Trigonal In5AgSeS7 from first principles

This crystal was derived from Sc5AgS8 (F-43m) by replacing 12.5% of the S by Se in an ordered pattern, then replacing Sc by In.

HSE06: hybrid DFT (VASP), gave the structure
r2SCAN: meta-GGA DFT (VASP), relaxed for itself
PET-OMat-S: machine-learned potential, relaxed for itself
TPSS: meta-GGA DFT (VASP), at the HSE06 geometry

Computing times, on virtual CPUs of a shared Intel Xeon server
Method | k-points | One run
HSE06 (VASP) | 2×2×2 | 4.3 min on 12 CPUs
r2SCAN (VASP) | 5×5×5 | 3.2 min on 4 CPUs
TPSS (VASP) | 5×5×5 | 5.7 min on 2 CPUs
mTASK (VASP) | 5×5×5 | 24 min on 2 CPUs
PET-OMat-S | n/a | under 1 s on 1 CPU
One run is the wall time to compute the 14-atom cell from scratch, at fixed geometry with those k-points, plus any analysis of its bands, orbitals and charges, which differs between methods. Semilocal runs correct the energies, forces and stresses of HSE06 (VASP) for a coarse k-mesh, and a single run's time leaves them out.

The formation energy's elemental references include the S8 molecule. The HSE06 k-mesh is coarse, which can put its gap about 0.05 eV off.

data_In5AgSeS7
_symmetry_space_group_name_H-M 'R3m'
_symmetry_Int_Tables_number 160
_cell_length_a 7.732
_cell_length_b 7.732
_cell_length_c 18.982
_cell_angle_alpha 90
_cell_angle_beta 90
_cell_angle_gamma 120
loop_
_atom_site_label
_atom_site_fract_x
_atom_site_fract_y
_atom_site_fract_z
Se1 0 0 0.382
S1 0.1798 0.3595 0.2049
S2 0 0 0.8683
S3 0.3562 0.1781 0.0451
In1 0 0 0.2439
In2 0 0 0.6321
In3 0.5097 0.0193 0.124
Ag1 0 0 0.0018

Method | Band gap (eV) | Formation energy (eV/atom) | Volume per atom (Å³) | Bulk modulus (GPa)
HSE06 | 0.98 | −0.626 | 23.40 | n/a
r2SCAN | 0.42 | −0.714 | 23.46 | n/a
PET-OMat-S | n/a | −0.524 | 24.17 | 58
TPSS | 0.15 | n/a | n/a | n/a

In HSE06 the conduction edge is mainly In s and S s.

At 0 K, PET-OMat-S finds no imaginary vibration at the zone centre.